Relaxed structures: AuVS2

In AuVS2 at 15 GPa, every S atom was replaced by O, Se or Te. Each began in the structure of AuVS2, and the atoms and the lattice relaxed at 15 GPa within its symmetry.

AuVS2 (R-3m), at 15 GPa, relaxed in SG4 (VASP):
{"group": "R-3m", "cell": {"a": 2.966, "c": 22.603}, "sites": [["Au", "3a", 0, 0, 0], ["S", "6c", 0, 0, 0.1015], ["V", "3b", 0, 0, 0.5]]}

AuVO2 (R-3m), at 15 GPa, relaxed in r2SCAN (VASP):
{"group": "R-3m", "cell": {"a": 2.753, "c": 20.019}, "sites": [["Au", "3a", 0, 0, 0], ["O", "6c", 0, 0, 0.1114], ["V", "3b", 0, 0, 0.5]]}

AuVO2 (R-3m), at 15 GPa, relaxed in PBEsol (VASP):
{"group": "R-3m", "cell": {"a": 2.728, "c": 19.783}, "sites": [["Au", "3a", 0, 0, 0], ["O", "6c", 0, 0, 0.1097], ["V", "3b", 0, 0, 0.5]]}

AuVO2 (R-3m), at 15 GPa, relaxed in SG4 (VASP):
{"group": "R-3m", "cell": {"a": 2.725, "c": 19.804}, "sites": [["Au", "3a", 0, 0, 0], ["O", "6c", 0, 0, 0.1096], ["V", "3b", 0, 0, 0.5]]}

AuVSe2 (R-3m), at 15 GPa, relaxed in r2SCAN (VASP):
{"group": "R-3m", "cell": {"a": 3.144, "c": 23.805}, "sites": [["Au", "3a", 0, 0, 0], ["Se", "6c", 0, 0, 0.1014], ["V", "3b", 0, 0, 0.5]]}

AuVSe2 (R-3m), at 15 GPa, relaxed in PBEsol (VASP):
{"group": "R-3m", "cell": {"a": 3.072, "c": 23.948}, "sites": [["Au", "3a", 0, 0, 0], ["Se", "6c", 0, 0, 0.1008], ["V", "3b", 0, 0, 0.5]]}

AuVSe2 (R-3m), at 15 GPa, relaxed in SG4 (VASP):
{"group": "R-3m", "cell": {"a": 3.057, "c": 23.991}, "sites": [["Au", "3a", 0, 0, 0], ["Se", "6c", 0, 0, 0.1006], ["V", "3b", 0, 0, 0.5]]}

AuVTe2 (R-3m), at 15 GPa, relaxed in r2SCAN (VASP):
{"group": "R-3m", "cell": {"a": 3.336, "c": 25.368}, "sites": [["Au", "3a", 0, 0, 0], ["Te", "6c", 0, 0, 0.1001], ["V", "3b", 0, 0, 0.5]]}

AuVTe2 (R-3m), at 15 GPa, relaxed in PBEsol (VASP):
{"group": "R-3m", "cell": {"a": 3.259, "c": 25.473}, "sites": [["Au", "3a", 0, 0, 0], ["Te", "6c", 0, 0, 0.0995], ["V", "3b", 0, 0, 0.5]]}

AuVTe2 (R-3m), at 15 GPa, relaxed in SG4 (VASP):
{"group": "R-3m", "cell": {"a": 3.239, "c": 25.538}, "sites": [["Au", "3a", 0, 0, 0], ["Te", "6c", 0, 0, 0.0992], ["V", "3b", 0, 0, 0.5]]}
